Computed properties of In4MnPd5 (P4/mmm)

In4MnPd5 was modelled from Mg4MnPd5 (P4/mmm) by replacing Mg by In.

How was it computed?
The geometry is from r2SCAN (our DFT code, 500 eV cutoff) under symmetry constraints. Values from the hybrid HSE06 (our DFT code) follow a separate relaxation.

Computing times, on virtual CPUs of a shared AMD EPYC server
Method | k-points | One run
r2SCAN (our DFT code) | 11×11×2 | 2.1 min on 1 CPU
MS-B86bl (VASP) | 11×11×2 | not given
r2SCAN (our DFT code, second run) | 11×11×2 | 72 s on 1 CPU
HSE06 (our DFT code) | 10×10×2 | 56 s on 12 CPUs
PBEsol+DMFT (w2dynamics) | 10×10×2 | not given
One run is the wall time to compute the 10-atom cell from scratch, at fixed geometry with those k-points, plus any analysis of its bands, orbitals and charges, which differs between methods. DMFT's k-points and times are for primitive cells, which can have fewer atoms, and one run covers its bands and all the iterations of its loop.

The formation energy's elemental references include antiferromagnetic fcc Mn. HSE06 tends to make a metal's bands too wide and its moments too large, so a GGA is often nearer to measurement. Bulk In4MnPd5 was computed with parallel spins. At its relaxed geometry under PBEsol, the lower of two antiparallel starts ends about 35 meV per magnetic atom lower, so the moment, gap and stability given are not the ground state's.

Where are the atoms?
The crystal is tetragonal (P4/mmm). Its primitive cell in JSON:
{"lattice_angstrom": [[3.2451, 0.0, 0.0], [0.0, 3.2451, 0.0], [0.0, 0.0, 16.1007]], "species": ["In", "In", "In", "In", "Mn", "Pd", "Pd", "Pd", "Pd", "Pd"], "fractional": [[0.0, 0.0, 0.192], [0.0, 0.0, 0.808], [0.0, 0.0, 0.3972], [0.0, 0.0, 0.6028], [0.0, 0.0, 0.0], [0.5, 0.5, 0.5], [0.5, 0.5, 0.092], [0.5, 0.5, 0.908], [0.5, 0.5, 0.2946], [0.5, 0.5, 0.7054]]}

What does the calculation predict?
Formation energy (eV/atom): r2SCAN gives −0.557, HSE06 gives −0.716
Spin moment per atom (μB): r2SCAN gives 0.44, HSE06 gives 0.48
Volume per atom (Å³): r2SCAN gives 16.96, HSE06 gives 17.12
Bulk modulus (GPa): r2SCAN gives 134

It has no band gap in r2SCAN. It has none in HSE06 either. Dynamical mean-field theory (PBEsol+DMFT in w2dynamics; U = 6 eV and J = 0.76 eV on Mn d; U = 5.1 eV and J = 0.7 eV on Pd d) describes the paramagnet at 600 K. Such results depend on U and J. The paramagnet is a metal whose carriers scatter strongly off the large moments of Mn, so no mass enhancement is given. It has unscreened d moments of up to 3.9 μB.

What is known of its stability?
At 0 K, PBEsol in our DFT code finds no imaginary vibration at the zone centre, though the machine-learned potential SevenNet-l3i5 finds almost no stiffness against one strain.